Relaxed structures: TaRh2

In TaRh2, every Ta atom was replaced by Ti or Nb. Each began in the structure of TaRh2, and the atoms and the lattice relaxed within its symmetry.

TaRh2 (Cmmm), relaxed in GAM (VASP):
{"group": "Cmmm", "cell": {"a": 3.953, "b": 12.058, "c": 3.835}, "sites": [["Rh", "2a", 0, 0, 0], ["Rh", "2c", 0, 0.5, 0.5], ["Rh", "4j", 0, 0.1669, 0.5], ["Ta", "4i", 0, 0.3444, 0]]}

TiRh2 (Cmmm), relaxed in GAM (VASP):
{"group": "Cmmm", "cell": {"a": 3.896, "b": 12.032, "c": 3.747}, "sites": [["Rh", "2a", 0, 0, 0], ["Rh", "2c", 0, 0.5, 0.5], ["Rh", "4j", 0, 0.1669, 0.5], ["Ti", "4i", 0, 0.3457, 0]]}

TiRh2 (Cmmm), relaxed in HSE06 (our DFT code):
{"group": "Cmmm", "cell": {"a": 3.847, "b": 11.841, "c": 3.702}, "sites": [["Rh", "2a", 0, 0, 0], ["Rh", "2c", 0, 0.5, 0.5], ["Rh", "4j", 0, 0.1672, 0.5], ["Ti", "4i", 0, 0.3482, 0]]}

TiRh2 (Cmmm), relaxed in optB88-vdW (SIESTA):
{"group": "Cmmm", "cell": {"a": 3.882, "b": 12.005, "c": 3.749}, "sites": [["Rh", "2a", 0, 0, 0], ["Rh", "2c", 0, 0.5, 0.5], ["Rh", "4j", 0, 0.1675, 0.5], ["Ti", "4i", 0, 0.3468, 0]]}

NbRh2 (Cmmm), relaxed in PBEsol (our DFT code):
{"group": "Cmmm", "cell": {"a": 3.875, "b": 11.9, "c": 3.815}, "sites": [["Nb", "4i", 0, 0.3449, 0], ["Rh", "2a", 0, 0, 0], ["Rh", "2c", 0, 0.5, 0.5], ["Rh", "4j", 0, 0.1662, 0.5]]}

NbRh2 (Cmmm), relaxed in GAM (VASP):
{"group": "Cmmm", "cell": {"a": 3.941, "b": 12.052, "c": 3.859}, "sites": [["Nb", "4i", 0, 0.3439, 0], ["Rh", "2a", 0, 0, 0], ["Rh", "2c", 0, 0.5, 0.5], ["Rh", "4j", 0, 0.1664, 0.5]]}

NbRh2 (Cmmm), relaxed in r2SCAN+SOC (our DFT code):
{"group": "Cmmm", "cell": {"a": 3.9, "b": 11.987, "c": 3.83}, "sites": [["Nb", "4i", 0, 0.3455, 0], ["Rh", "2a", 0, 0, 0], ["Rh", "2c", 0, 0.5, 0.5], ["Rh", "4j", 0, 0.1665, 0.5]]}

NbRh2 (Cmmm), relaxed in HSE06 (our DFT code):
{"group": "Cmmm", "cell": {"a": 3.884, "b": 11.944, "c": 3.801}, "sites": [["Nb", "4i", 0, 0.3468, 0], ["Rh", "2a", 0, 0, 0], ["Rh", "2c", 0, 0.5, 0.5], ["Rh", "4j", 0, 0.1671, 0.5]]}

NbRh2 (Cmmm), relaxed in optB88-vdW (SIESTA):
{"group": "Cmmm", "cell": {"a": 3.929, "b": 12.058, "c": 3.863}, "sites": [["Nb", "4i", 0, 0.3445, 0], ["Rh", "2a", 0, 0, 0], ["Rh", "2c", 0, 0.5, 0.5], ["Rh", "4j", 0, 0.1667, 0.5]]}
